Magnetic moments of Mn4Hf4Ge7 (I4/mmm)

The starting structure is that of Co4Hf4Ge7 (I4/mmm), with Co replaced by Mn.

VASP relaxed the atoms and the lattice in PBE, with PBE PAW potentials (Mn_pv, Ge_d, Hf_pv), a 520 eV cutoff, Gaussian smearing of 0.1 eV and 5×5×5 k-points along the computed cell's own vectors. The spins are collinear and spin–orbit coupling is left out, so no moment has an orbital part. An atom's moment is the part within a sphere round it, so the atoms' moments needn't add up to the cell's. In a test, such moments on V to Ni lay typically 0.2 to 0.4 μB from measured ordered moments. In a test, a search of spin orders like the one below ended with antiparallel spins for three in four known antiferromagnets, and with parallel ones for seven in eight ferromagnets.

Computing times, on virtual CPUs of a shared Intel Xeon server
Method | k-points | Work | Runs | Total CPU time
PBE (VASP) | 5×5×5 | 1 cell of 30 atoms, relaxed | 4 | 12 h
A total includes any relaxation, mostly from another method's geometry, and further runs for band edges, spin states, other properties or references, whose cells and meshes can differ.

The PBE formation energy is against the pure elements, each relaxed by the same method, and has no fitted corrections. In a test on known compounds, such values lay typically 0.05 eV per atom from measured enthalpies, and over 0.18 in one case of ten. It doesn't show whether the crystal is stable against other compounds.

The crystal is tetragonal (I4/mmm). Its 30-atom cell in POSCAR format:
Mn4Hf4Ge7
1.0
0 0 -5.2184
6.7095 -6.7095 -2.6092
-6.7095 -6.7095 2.6092
Mn Ge Hf
8 14 8
Direct
0.6012 0.7975 0.5
0.8988 0.2025 0.5
0.3988 0.5 0.7975
0.1012 0.5 0.2025
0.8988 0.5 0.7975
0.6012 0.5 0.2025
0.1012 0.7975 0.5
0.3988 0.2025 0.5
0.7056 0 0.4112
0.2944 0 0.5888
0.2944 0.4112 0
0.7056 0.5888 0
0.5 0.4048 0.4048
0.5 0.5952 0.5952
0.0952 0.4048 0.5952
0.9048 0.5952 0.4048
0 0.7118 0.7118
0 0.2882 0.2882
0.2882 0.7118 0.2882
0.7118 0.2882 0.7118
0.7523 0 0
0.2477 0 0
0.8595 0 0.719
0.1405 0 0.281
0.1405 0.719 0
0.8595 0.281 0
0.5 0.1941 0.1941
0.5 0.8059 0.8059
0.3059 0.1941 0.8059
0.6941 0.8059 0.1941

Spin moments in μB, in the same order of atoms:
PBE: 1.79 1.79 1.79 1.79 1.79 1.79 1.79 1.79 −0.05 −0.05 −0.05 −0.05 −0.07 −0.07 −0.07 −0.07 −0.07 −0.07 −0.07 −0.07 0.00 0.00 −0.08 −0.08 −0.08 −0.08 −0.05 −0.05 −0.05 −0.05

Property | Method and value
Net spin moment of the 30-atom cell | PBE gives 12.94 μB
Formation energy | PBE gives −0.483 eV/atom
Volume | PBE gives 15.66 Å³ per atom

In PBE the state given has parallel spins, and no gap or one of under 0.1 eV. Its spins started with sizes of 4 μB on Mn. The crystal was first relaxed from a start with parallel spins, and two other patterns of signs were then tried at that geometry. The first state is the one given. The nearest other had antiparallel spins that don't cancel, with a net moment of 6.44 μB for this cell, and lay 22 meV per atom of Mn above it. An order that wasn't tried may lie lower. The relaxation kept the symmetry of the atoms and their starting spins. Any distortions of under 0.02 Å were then averaged out.